Relaxed structures: Zn2SeTe

In Zn2SeTe, every Zn atom was replaced by Mg or Hg. Each began in the structure of Zn2SeTe, and the atoms and the lattice relaxed within its symmetry.

Zn2SeTe (R3m), relaxed in rev-vdW-DF2 (VASP):
{"group": "R3m", "cell": {"a": 4.19, "c": 20.505}, "sites": [["Se", "3a", 0, 0, 0.1254], ["Te", "3a", 0, 0, 0.6244], ["Zn", "3a", 0, 0, 0.0052], ["Zn", "3a", 0, 0, 0.495]]}

Zn2SeTe (R3m), relaxed in LAK (VASP):
{"group": "R3m", "cell": {"a": 4.242, "c": 20.762}, "sites": [["Se", "3a", 0, 0, 0.1252], ["Te", "3a", 0, 0, 0.6245], ["Zn", "3a", 0, 0, 0.0053], ["Zn", "3a", 0, 0, 0.495]]}

Zn2SeTe (R3m), relaxed in WC (SIESTA):
{"group": "R3m", "cell": {"a": 4.182, "c": 20.449}, "sites": [["Se", "3a", 0, 0, 0.8741], ["Te", "3a", 0, 0, 0.3759], ["Zn", "3a", 0, 0, 0.5059], ["Zn", "3a", 0, 0, 0.9941]]}

Mg2SeTe (R3m), relaxed in rev-vdW-DF2 (VASP):
{"group": "R3m", "cell": {"a": 4.389, "c": 21.575}, "sites": [["Mg", "3a", 0, 0, 0.506], ["Mg", "3a", 0, 0, 0.9936], ["Se", "3a", 0, 0, 0.8739], ["Te", "3a", 0, 0, 0.3765]]}

Hg2SeTe (R3m), relaxed in rev-vdW-DF2 (VASP):
{"group": "R3m", "cell": {"a": 4.535, "c": 22.2}, "sites": [["Hg", "3a", 0, 0, 0.0047], ["Hg", "3a", 0, 0, 0.4955], ["Se", "3a", 0, 0, 0.1256], ["Te", "3a", 0, 0, 0.6241]]}

Hg2SeTe (R3m), relaxed in LAK (VASP):
{"group": "R3m", "cell": {"a": 4.618, "c": 22.539}, "sites": [["Hg", "3a", 0, 0, 0.004], ["Hg", "3a", 0, 0, 0.4964], ["Se", "3a", 0, 0, 0.1252], ["Te", "3a", 0, 0, 0.6245]]}

Hg2SeTe (R3m), relaxed in WC (SIESTA):
{"group": "R3m", "cell": {"a": 4.5, "c": 21.961}, "sites": [["Hg", "3a", 0, 0, 0.0046], ["Hg", "3a", 0, 0, 0.4954], ["Se", "3a", 0, 0, 0.1258], ["Te", "3a", 0, 0, 0.6242]]}
